Relaxed structures: CoAlCl6

One point defect at a time was put into a sheet of CoAlCl6: Al vacancy; Cl vacancy; Co vacancy. The perfect cell has 32 atoms. Its lattice was held, and the atoms relaxed.

A neutral Al vacancy in a sheet of CoAlCl6, 32-atom cell, spin-polarized, relaxed in r2SCAN (doubtful: the run may have ended in a false, metastable or unconverged electronic or spin state):
31
Lattice="-11.724 0.0093 0 5.854 -10.1579 0 0 0 15.6468" pbc="T T F"
Cl 4.021 -10.075 6.53
Cl -1.914 -9.946 6.453
Cl -4.887 -8.581 6.544
Cl 1.126 -8.607 6.453
Cl -2.089 -6.704 6.53
Cl 3.794 -6.715 6.544
Cl -4.784 -5.008 6.544
Cl -7.808 -3.523 6.53
Cl -5.088 -1.751 6.453
Cl 1.121 -5.046 6.56
Cl -2.002 -3.527 6.56
Cl 0.874 -1.581 6.56
Al -2.978 -8.435 7.823
Al 2.966 -8.44 7.823
Co -2.862 -5.033 7.823
Co 2.855 -5.037 7.823
Al -5.864 -3.427 7.823
Co 0.001 -0.084 7.823
Co -5.861 0.004 7.823
Cl -4.035 -10.069 9.117
Cl 4.874 -8.588 9.103
Cl -3.804 -6.709 9.103
Cl 2.08 -6.708 9.117
Cl -6.947 -5.006 9.103
Cl -1.128 -5.044 9.086
Cl -3.921 -3.526 9.117
Cl 1.998 -3.531 9.086
Cl -0.876 -1.58 9.086
Cl 1.899 -9.949 9.194
Cl -1.138 -8.605 9.194
Cl -6.637 -1.749 9.194

A neutral Al vacancy in a sheet of CoAlCl6, 32-atom cell, spin-polarized, relaxed in PBEsol (doubtful):
31
Lattice="-11.62 0.0092 0 5.8021 -10.0679 0 0 0 15.6468" pbc="T T F"
Cl -1.821 -9.951 6.536
Cl 3.99 -9.993 6.532
Cl -4.818 -8.532 6.544
Cl 0.997 -8.549 6.536
Cl 3.724 -6.663 6.544
Cl -2.067 -6.637 6.532
Cl -4.731 -4.928 6.544
Cl -7.747 -3.493 6.532
Cl -5 -1.622 6.536
Cl 1.11 -4.966 6.554
Cl -1.953 -3.512 6.554
Cl 0.837 -1.586 6.554
Al -2.921 -8.378 7.823
Al 2.909 -8.383 7.823
Co -2.829 -4.984 7.823
Co 2.822 -4.988 7.823
Al -5.812 -3.362 7.823
Co 0.001 -0.092 7.823
Co -5.809 0.004 7.823
Cl -4.004 -9.987 9.114
Cl 1.806 -9.954 9.111
Cl -1.009 -8.548 9.111
Cl 4.805 -8.54 9.103
Cl -3.734 -6.658 9.103
Cl 2.058 -6.641 9.114
Cl -1.117 -4.964 9.092
Cl -6.896 -4.926 9.103
Cl -3.877 -3.496 9.114
Cl 1.949 -3.515 9.092
Cl -6.621 -1.621 9.111
Cl -0.838 -1.585 9.092

A neutral Al vacancy in a sheet of CoAlCl6, 32-atom cell, spin-polarized, relaxed in r2SCAN+rVV10 (doubtful: the run may have ended in a false, metastable or unconverged electronic or spin state):
31
Lattice="-11.6493 0.0092 0 5.8167 -10.0932 0 0 0 15.6468" pbc="T T F"
Cl 3.989 -10.024 6.529
Cl -1.907 -9.895 6.452
Cl -4.862 -8.525 6.543
Cl 1.111 -8.541 6.452
Cl -2.061 -6.661 6.529
Cl 3.775 -6.667 6.543
Cl -4.752 -4.982 6.543
Cl -7.766 -3.489 6.529
Cl -5.042 -1.738 6.452
Cl 1.093 -5.011 6.565
Cl -1.976 -3.487 6.565
Cl 0.878 -1.591 6.565
Al -2.958 -8.382 7.823
Al 2.946 -8.387 7.823
Co -2.835 -4.996 7.823
Co 2.829 -5.001 7.823
Al -5.827 -3.405 7.823
Co 0.001 -0.093 7.823
Co -5.824 0.004 7.823
Cl -4.003 -10.018 9.117
Cl 4.85 -8.532 9.104
Cl -3.784 -6.661 9.104
Cl 2.052 -6.664 9.117
Cl -6.905 -4.98 9.104
Cl -1.099 -5.009 9.081
Cl -3.888 -3.492 9.117
Cl 1.972 -3.491 9.081
Cl -0.879 -1.59 9.081
Cl 1.893 -9.898 9.195
Cl -1.123 -8.539 9.195
Cl -6.609 -1.737 9.195

A neutral Cl vacancy in a sheet of CoAlCl6, 32-atom cell, spin-polarized, relaxed in r2SCAN (doubtful: the run may have ended in a false, metastable or unconverged electronic or spin state):
31
Lattice="-11.724 0.0093 0 5.854 -10.1579 0 0 0 15.6468" pbc="T T F"
Cl 1.068 -5.075 6.319
Cl -1.915 -9.974 6.432
Cl -4.771 -8.458 6.391
Cl 1.095 -8.585 6.486
Cl -2.022 -6.719 6.507
Cl -4.869 -4.924 6.455
Cl -7.76 -3.488 6.475
Cl -1.851 -3.421 6.529
Cl -5.037 -1.725 6.457
Cl 4.001 -10.103 6.56
Cl 3.874 -6.885 6.575
Cl 0.78 -1.701 6.688
Co -5.833 -9.964 7.674
Al 0.073 -3.701 7.668
Al -2.889 -8.375 7.787
Co -8.73 -5.106 7.85
Al -5.89 -3.387 7.812
Co -5.904 -0.017 7.822
Al 2.883 -8.476 7.883
Co -2.995 -5.023 7.863
Cl -4.041 -10.017 9.028
Cl 1.777 -3.491 9.143
Cl -6.791 -1.696 9.138
Cl 1.887 -10.076 9.185
Cl 4.843 -8.795 9.21
Cl -1.122 -8.568 9.208
Cl -3.822 -6.781 9.16
Cl 2.118 -6.838 9.245
Cl -6.856 -4.913 9.237
Cl -4.03 -3.417 9.186
Cl -1.055 -4.767 9.264

A neutral Cl vacancy in a sheet of CoAlCl6, 32-atom cell, spin-polarized, relaxed in PBEsol (doubtful):
31
Lattice="-11.62 0.0092 0 5.8021 -10.0679 0 0 0 15.6468" pbc="T T F"
Cl -4.692 -8.453 6.379
Cl 1.161 -5.089 6.393
Cl -1.823 -9.946 6.522
Cl -7.701 -3.558 6.508
Cl -5.004 -1.623 6.542
Cl 3.974 -9.95 6.565
Cl 0.984 -8.55 6.56
Cl 3.796 -6.721 6.601
Cl -2.009 -6.567 6.584
Cl -4.702 -4.917 6.568
Cl -1.92 -3.417 6.603
Cl 0.732 -1.665 6.655
Al 0.106 -3.586 7.61
Co -5.832 -9.919 7.79
Al -2.935 -8.36 7.778
Co 2.927 -5.081 7.802
Al -5.821 -3.343 7.833
Co -5.835 -0.003 7.831
Al 2.88 -8.429 7.878
Co -2.9 -4.979 7.86
Cl -4.06 -9.896 9.109
Cl -1.03 -8.546 9.106
Cl 2.057 -6.655 9.113
Cl -3.706 -6.626 9.116
Cl -6.924 -4.924 9.123
Cl -1.068 -4.782 9.136
Cl 1.867 -3.525 9.056
Cl -6.687 -1.626 9.097
Cl 1.767 -9.988 9.15
Cl 4.733 -8.632 9.216
Cl -3.932 -3.485 9.154

A neutral Cl vacancy in a sheet of CoAlCl6, 32-atom cell, spin-polarized, relaxed in r2SCAN+rVV10 (doubtful: the run may have ended in a false, metastable or unconverged electronic or spin state):
31
Lattice="-11.6493 0.0092 0 5.8167 -10.0932 0 0 0 15.6468" pbc="T T F"
Cl 1.057 -5.05 6.318
Cl -1.907 -9.925 6.429
Cl -4.745 -8.398 6.39
Cl 1.082 -8.519 6.482
Cl -1.998 -6.673 6.505
Cl -4.846 -4.906 6.46
Cl -7.72 -3.449 6.477
Cl -1.852 -3.38 6.544
Cl -4.987 -1.715 6.461
Cl 3.97 -10.05 6.559
Cl 3.861 -6.836 6.572
Cl 0.793 -1.69 6.667
Co -5.792 -9.911 7.673
Al 0.073 -3.672 7.67
Al -2.869 -8.324 7.786
Co -8.678 -5.071 7.85
Al -5.855 -3.366 7.818
Co -5.866 -0.019 7.822
Al 2.865 -8.421 7.878
Co -2.98 -4.993 7.868
Cl -4.006 -9.971 9.026
Cl 1.77 -3.448 9.145
Cl -6.764 -1.684 9.142
Cl 1.88 -10.022 9.185
Cl 4.821 -8.732 9.203
Cl -1.105 -8.498 9.205
Cl 2.088 -6.791 9.24
Cl -3.814 -6.741 9.161
Cl -6.811 -4.895 9.241
Cl -4.001 -3.386 9.195
Cl -1.041 -4.757 9.263

A neutral Co vacancy in a sheet of CoAlCl6, 32-atom cell, spin-polarized, relaxed in r2SCAN:
31
Lattice="-11.724 0.0093 0 5.854 -10.1579 0 0 0 15.6468" pbc="T T F"
Cl -1.96 -9.953 6.363
Cl 1.143 -8.563 6.363
Cl -5.059 -1.787 6.363
Cl 4.017 -10.053 6.541
Cl -4.863 -8.612 6.546
Cl -2.107 -6.718 6.541
Cl 3.756 -6.72 6.546
Cl -4.769 -4.972 6.546
Cl 1.096 -4.961 6.526
Cl -7.787 -3.531 6.541
Cl -1.916 -3.548 6.526
Cl 0.814 -1.646 6.526
Co -5.869 -10.129 7.823
Al -2.814 -8.53 7.823
Al 2.802 -8.535 7.823
Co -8.779 -5.08 7.823
Co -2.952 -5.085 7.823
Al -0.002 -3.385 7.823
Al -5.864 -3.238 7.823
Cl -4.032 -10.047 9.106
Cl 4.85 -8.619 9.101
Cl -3.765 -6.714 9.101
Cl 2.097 -6.722 9.106
Cl -6.962 -4.97 9.101
Cl -1.102 -4.959 9.121
Cl 1.911 -3.551 9.121
Cl -3.942 -3.534 9.106
Cl -0.815 -1.645 9.121
Cl 1.946 -9.956 9.283
Cl -1.155 -8.561 9.283
Cl -6.667 -1.786 9.283

A neutral Co vacancy in a sheet of CoAlCl6, 32-atom cell, spin-polarized, relaxed in PBEsol:
31
Lattice="-11.62 0.0092 0 5.8021 -10.0679 0 0 0 15.6468" pbc="T T F"
Cl -1.941 -9.861 6.329
Cl 1.135 -8.491 6.329
Cl -5.018 -1.771 6.329
Cl 3.991 -9.967 6.546
Cl -2.09 -6.649 6.546
Cl 1.097 -4.923 6.532
Cl -7.725 -3.507 6.546
Cl -1.91 -3.523 6.532
Cl 0.806 -1.618 6.532
Cl -4.828 -8.537 6.564
Cl 3.725 -6.652 6.564
Cl -4.721 -4.934 6.564
Co -5.817 -10.031 7.823
Al -2.752 -8.476 7.823
Al 2.74 -8.481 7.823
Co -8.695 -5.039 7.823
Co -2.932 -5.043 7.823
Al -0.002 -3.355 7.823
Al -5.812 -3.166 7.823
Cl -4.006 -9.961 9.101
Cl 4.816 -8.545 9.083
Cl 2.081 -6.652 9.101
Cl -3.734 -6.646 9.083
Cl -6.906 -4.932 9.083
Cl -1.104 -4.921 9.115
Cl -3.899 -3.51 9.101
Cl 1.906 -3.526 9.115
Cl -0.808 -1.617 9.115
Cl 1.926 -9.864 9.318
Cl -1.147 -8.489 9.318
Cl -6.603 -1.77 9.318

A neutral Co vacancy in a sheet of CoAlCl6, 32-atom cell, spin-polarized, relaxed in r2SCAN+rVV10:
31
Lattice="-11.6493 0.0092 0 5.8167 -10.0932 0 0 0 15.6468" pbc="T T F"
Cl -1.939 -9.913 6.367
Cl 1.111 -8.504 6.367
Cl -5.011 -1.757 6.367
Cl 3.984 -10 6.539
Cl -4.83 -8.548 6.547
Cl -2.08 -6.677 6.539
Cl 3.738 -6.683 6.547
Cl -4.747 -4.942 6.547
Cl 1.083 -4.94 6.526
Cl -7.743 -3.497 6.539
Cl -1.91 -3.514 6.526
Cl 0.821 -1.635 6.526
Co -5.832 -10.065 7.823
Al -2.787 -8.481 7.823
Al 2.775 -8.486 7.823
Co -2.932 -5.052 7.823
Co -8.724 -5.047 7.823
Al -0.002 -3.363 7.823
Al -5.827 -3.207 7.823
Cl -3.999 -9.994 9.108
Cl 4.817 -8.556 9.1
Cl -3.747 -6.677 9.1
Cl 2.071 -6.68 9.108
Cl -6.909 -4.941 9.1
Cl -1.09 -4.939 9.121
Cl -3.911 -3.5 9.108
Cl 1.906 -3.517 9.121
Cl -0.823 -1.634 9.121
Cl 1.925 -9.916 9.28
Cl -1.124 -8.502 9.28
Cl -6.64 -1.756 9.28
